Trigonal Hg2Zn from first principles

This crystal was built from Au2Cu (C2/m) by replacing Cu by Zn, then replacing Au by Hg.

PBEsol: plane-wave DFT (our DFT code), gave the structure
HSE06: hybrid DFT (our DFT code), relaxed for itself
mTASK: meta-GGA DFT (VASP), at the PBEsol geometry
r2SCAN: meta-GGA DFT (our DFT code), relaxed for itself

Computing times, on virtual CPUs of a shared AMD EPYC server
Method | k-points | One run
PBEsol (our DFT code) | 13×13×7 | 35 s on 1 CPU
mTASK (VASP) | 13×13×7 | not given
r2SCAN (our DFT code) | 13×13×7 | 31 s on 1 CPU
HSE06 (our DFT code) | 11×11×6 | 41 s on 4 CPUs
One run is the wall time to compute the 3-atom cell from scratch, at fixed geometry with those k-points, plus any analysis of its bands, orbitals and charges, which differs between methods.

The cell's proportions changed by 96% as it relaxed. The Fermi velocity is from interpolated bands, which at times puts it 10 to 20% too low. HSE06 tends to make a metal's bands too wide and its moments too large, so a GGA is often nearer to measurement. mTASK is a more strongly nonlocal form of the meta-GGA TASK, made for the gaps of low-dimensional materials. The density of states is a broadened average over interpolated bands, and can be 20% or more from the value at the Fermi level itself.

The crystal is trigonal (P-3m1). Its primitive cell in fractional coordinates:
a, b, c = 3.345, 3.345, 6.325 Å; α, β, γ = 90°, 90°, 60°
Zn 0.5 0 0
Hg 0.1667 0.6667 0.3142
Hg 0.8333 0.3333 0.6858

Property | PBEsol | HSE06 | mTASK | r2SCAN
Formation energy (eV/atom) | 0.051 | 0.062 | n/a | 0.091
Volume per atom (Å³) | 20.43 | 21.62 | n/a | 21.98
Bulk modulus (GPa) | 51 | n/a | n/a | 38
Density of states at E_F (states/eV per atom) | 0.31 | 0.30 | 0.27 | 0.29
Shear modulus (GPa) | 7 | n/a | n/a | 5
Highest phonon at Γ (cm⁻¹) | 157 | 142 | n/a | 141
Mean Fermi velocity (10⁵ m/s) | 12.0 | 12.8 | 13.3 | 12.6

It has no band gap in PBEsol. It has none in HSE06 either. Local-orbital optB88-vdW in the program CP2K disagrees on the volume per atom, giving 23.90 Å³. Local-orbital PBEsol in the program SIESTA has no result, as it relaxes the crystal to another structure. The machine-learned potential MACE-MPA-0 has no result, as it relaxes the parent to another structure.

At 0 K, PBEsol finds no imaginary vibration at the zone centre, though HSE06 finds almost no stiffness against one strain. In PBEsol it is unstable against its elements.